Relaxed structures: Sr2ZrSnO6

The Zr and Sn atoms of Sr2ZrSnO6 were arranged in different patterns on the sites that they share. All patterns used one cell of 20 atoms with 4 of these sites, and the atoms and the lattice relaxed.

Sr2ZrSnO6 (P4/mcc), unstable to distortion according to a learned potential, relaxed in r2SCAN (VASP):
{"group": "P4/mcc", "cell": {"a": 5.73, "c": 8.315}, "sites": [["O", "2a", 0, 0, 0.25], ["O", "2c", 0.5, 0.5, 0.25], ["O", "8m", 0.2002, 0.3037, 0], ["Sn", "2d", 0.5, 0.5, 0], ["Sr", "4f", 0, 0.5, 0.25], ["Zr", "2b", 0, 0, 0]]}

Sr2ZrSnO6 (P4/mcc), unstable to distortion according to a learned potential, relaxed in PBEsol (VASP):
{"group": "P4/mcc", "cell": {"a": 5.706, "c": 8.302}, "sites": [["O", "2a", 0, 0, 0.25], ["O", "2c", 0.5, 0.5, 0.25], ["O", "8m", 0.1962, 0.3064, 0], ["Sn", "2d", 0.5, 0.5, 0], ["Sr", "4f", 0, 0.5, 0.25], ["Zr", "2b", 0, 0, 0]]}

Sr2ZrSnO6 (P4/mbm), relaxed in r2SCAN (VASP):
{"group": "P4/mbm", "cell": {"a": 5.747, "c": 8.26}, "sites": [["O", "4e", 0, 0, 0.2525], ["O", "4g", 0.1911, 0.3089, 0], ["O", "4h", 0.2012, 0.7012, 0.5], ["Sn", "2b", 0, 0, 0.5], ["Sr", "4f", 0, 0.5, 0.2536], ["Zr", "2a", 0, 0, 0]]}

Sr2ZrSnO6 (P4/mbm), relaxed in PBEsol (VASP):
{"group": "P4/mbm", "cell": {"a": 5.725, "c": 8.243}, "sites": [["O", "4e", 0, 0, 0.2516], ["O", "4g", 0.1893, 0.3107, 0], ["O", "4h", 0.1955, 0.6955, 0.5], ["Sn", "2b", 0, 0, 0.5], ["Sr", "4f", 0, 0.5, 0.2523], ["Zr", "2a", 0, 0, 0]]}
